Computed properties of Ga2YN3 (I-4m2)

This crystal was modelled from Ga2AlN3 (I-4m2; itself made from GaN by substitution) by replacing Al by Y.

The geometry is from PBEsol (Quantum ESPRESSO, 80 Ry cutoff) under symmetry constraints. Single-point runs followed with the hybrid HSE06@PBE (GPAW). Values from the machine-learned potential PET-OMAD-S follow a separate relaxation.

Computing times, on virtual CPUs of a shared server
Method | k-points | One run
PBEsol (Quantum ESPRESSO) | 8×8×8 | 2.5 min on 4 CPUs
HSE06@PBE (GPAW) | 4×4×4 | not given
PET-OMAD-S | n/a | under 1 s on 1 CPU
One run is the wall time to compute the 6-atom cell from scratch, at fixed geometry with those k-points, plus any analysis of its bands, orbitals and charges, which differs between methods.

The crystal is tetragonal (I-4m2). Its primitive cell in extended XYZ format, in Å:
6
Lattice="0 -3.3599 0 -3.3599 0 0 1.68 -1.68 -7.0943" pbc="T T T"
N 0 -1.68 -5.668
N -1.68 -3.36 -3.547
N 0 -1.68 -1.426
Y 0 0 0
Ga 0 -3.36 -4.602
Ga -1.68 -1.68 -2.493

Y has 4 N at 2.20 Å; Ga has 4 N at 1.98 to 1.99 Å.

Band gap (eV): PBEsol gives 1.07, HSE06@PBE gives 2.22
Formation energy (eV/atom): PBEsol gives −0.792, PET-OMAD-S gives −0.799
Volume per atom (Å³): PBEsol gives 13.35, PET-OMAD-S gives 13.34
Bulk modulus (GPa): PBEsol gives 153, PET-OMAD-S gives 148
Shear modulus (GPa): PBEsol gives 34, PET-OMAD-S gives 32
Debye temperature from elasticity (K): PBEsol gives 351, PET-OMAD-S gives 340
Highest TO phonon at Γ (cm⁻¹): PBEsol gives 646, PET-OMAD-S gives 637

In PBEsol the gap is indirect; the valence edge is mainly N p; the conduction edge is mainly N s and Ga s.

At 0 K, PBEsol finds a vibration that is very soft or unstable, though PBEsol in the program VASP finds no imaginary vibration at the zone centre.